Relaxed structures: Sn2Pt3SSe9

In Sn2Pt3SSe9, every Sn atom was replaced by Zr or Hf. Each began in the structure of Sn2Pt3SSe9, and the atoms and the lattice relaxed within its symmetry.

Sn2Pt3SSe9 (Cm), relaxed in rev-vdW-DF2 (VASP):
{"group": "Cm", "cell": {"a": 22.412, "b": 3.809, "c": 8.529, "beta": 111.92}, "sites": [["Pt", "2a", 0.001, 0, 0.9995], ["Pt", "2a", 0.0995, 0.5, 0.8], ["Pt", "2a", 0.2987, 0.5, 0.401], ["S", "2a", 0.1871, 0.5, 0.3695], ["Se", "2a", 0.0227, 0.5, 0.2131], ["Se", "2a", 0.0772, 0, 0.5856], ["Se", "2a", 0.1151, 0, 0.01], ["Se", "2a", 0.2176, 0.5, 0.8382], ["Se", "2a", 0.2758, 0, 0.1883], ["Se", "2a", 0.3228, 0, 0.6126], ["Se", "2a", 0.382, 0.5, 0.957], ["Se", "2a", 0.4163, 0.5, 0.4423], ["Se", "2a", 0.4854, 0, 0.7904], ["Sn", "2a", 0.1996, 0, 0.5937], ["Sn", "2a", 0.3993, 0, 0.1987]]}

Sn2Pt3SSe9 (Cm), relaxed in r2SCAN+D3(BJ) (VASP):
{"group": "Cm", "cell": {"a": 22.447, "b": 3.75, "c": 8.637, "beta": 108.24}, "sites": [["Pt", "2a", 0.2008, 0, 0.5978], ["Pt", "2a", 0.4005, 0, 0.1998], ["Pt", "2a", 0.4997, 0.5, 0.0031], ["S", "2a", 0.31, 0, 0.6176], ["Se", "2a", 0.0125, 0.5, 0.205], ["Se", "2a", 0.0862, 0, 0.5698], ["Se", "2a", 0.1156, 0, 0.0352], ["Se", "2a", 0.1798, 0.5, 0.3934], ["Se", "2a", 0.2211, 0.5, 0.8032], ["Se", "2a", 0.285, 0, 0.1687], ["Se", "2a", 0.3877, 0.5, 0.9972], ["Se", "2a", 0.4194, 0.5, 0.4063], ["Se", "2a", 0.4807, 0, 0.7971], ["Sn", "2a", 0.1013, 0.5, 0.803], ["Sn", "2a", 0.2997, 0.5, 0.4029]]}

Zr2Pt3SSe9 (Cm), relaxed in rev-vdW-DF2 (VASP):
{"group": "Cm", "cell": {"a": 22.245, "b": 3.74, "c": 8.304, "beta": 103.54}, "sites": [["Pt", "2a", 0.0044, 0, 0.9804], ["Pt", "2a", 0.2043, 0, 0.5923], ["Pt", "2a", 0.4009, 0, 0.1955], ["S", "2a", 0.3183, 0, 0.6411], ["Se", "2a", 0.0132, 0.5, 0.1912], ["Se", "2a", 0.0883, 0, 0.5769], ["Se", "2a", 0.1265, 0, 0.0492], ["Se", "2a", 0.1731, 0.5, 0.3754], ["Se", "2a", 0.2186, 0.5, 0.8059], ["Se", "2a", 0.2854, 0, 0.1847], ["Se", "2a", 0.3909, 0.5, 0.9871], ["Se", "2a", 0.4158, 0.5, 0.4077], ["Se", "2a", 0.4743, 0, 0.759], ["Zr", "2a", 0.0939, 0.5, 0.8205], ["Zr", "2a", 0.292, 0.5, 0.433]]}

Zr2Pt3SSe9 (Cm), relaxed in r2SCAN+D3(BJ) (VASP):
{"group": "Cm", "cell": {"a": 22.298, "b": 3.723, "c": 8.376, "beta": 103.0}, "sites": [["Pt", "2a", 0.0991, 0.5, 0.8043], ["Pt", "2a", 0.2964, 0.5, 0.4074], ["Pt", "2a", 0.4968, 0.5, 0.0153], ["S", "2a", 0.1836, 0.5, 0.3654], ["Se", "2a", 0.0243, 0.5, 0.2315], ["Se", "2a", 0.0837, 0, 0.5961], ["Se", "2a", 0.1087, 0, 0.0089], ["Se", "2a", 0.2135, 0.5, 0.8159], ["Se", "2a", 0.2822, 0, 0.1989], ["Se", "2a", 0.3248, 0, 0.62], ["Se", "2a", 0.3764, 0.5, 0.9541], ["Se", "2a", 0.4107, 0.5, 0.4199], ["Se", "2a", 0.4881, 0, 0.8095], ["Zr", "2a", 0.2065, 0, 0.5723], ["Zr", "2a", 0.4053, 0, 0.1806]]}

Hf2Pt3SSe9 (Cm), relaxed in rev-vdW-DF2 (VASP):
{"group": "Cm", "cell": {"a": 22.232, "b": 3.724, "c": 8.345, "beta": 103.43}, "sites": [["Hf", "2a", 0.0948, 0.5, 0.8194], ["Hf", "2a", 0.2928, 0.5, 0.4303], ["Pt", "2a", 0.0041, 0, 0.9821], ["Pt", "2a", 0.2038, 0, 0.5929], ["Pt", "2a", 0.4006, 0, 0.1961], ["S", "2a", 0.3177, 0, 0.6359], ["Se", "2a", 0.013, 0.5, 0.1919], ["Se", "2a", 0.0883, 0, 0.5802], ["Se", "2a", 0.1259, 0, 0.0456], ["Se", "2a", 0.1743, 0.5, 0.3765], ["Se", "2a", 0.218, 0.5, 0.8054], ["Se", "2a", 0.2851, 0, 0.1866], ["Se", "2a", 0.3907, 0.5, 0.9879], ["Se", "2a", 0.4152, 0.5, 0.4078], ["Se", "2a", 0.4757, 0, 0.7615]]}

Hf2Pt3SSe9 (Cm), relaxed in r2SCAN+D3(BJ) (VASP):
{"group": "Cm", "cell": {"a": 22.275, "b": 3.705, "c": 8.42, "beta": 102.97}, "sites": [["Hf", "2a", 0.2055, 0, 0.5764], ["Hf", "2a", 0.404, 0, 0.1821], ["Pt", "2a", 0.0995, 0.5, 0.8036], ["Pt", "2a", 0.2971, 0.5, 0.4063], ["Pt", "2a", 0.4972, 0.5, 0.013], ["S", "2a", 0.1844, 0.5, 0.3722], ["Se", "2a", 0.0225, 0.5, 0.2283], ["Se", "2a", 0.0843, 0, 0.5955], ["Se", "2a", 0.109, 0, 0.008], ["Se", "2a", 0.2142, 0.5, 0.8149], ["Se", "2a", 0.2825, 0, 0.1985], ["Se", "2a", 0.3235, 0, 0.6182], ["Se", "2a", 0.3771, 0.5, 0.9583], ["Se", "2a", 0.411, 0.5, 0.4168], ["Se", "2a", 0.4883, 0, 0.8081]]}
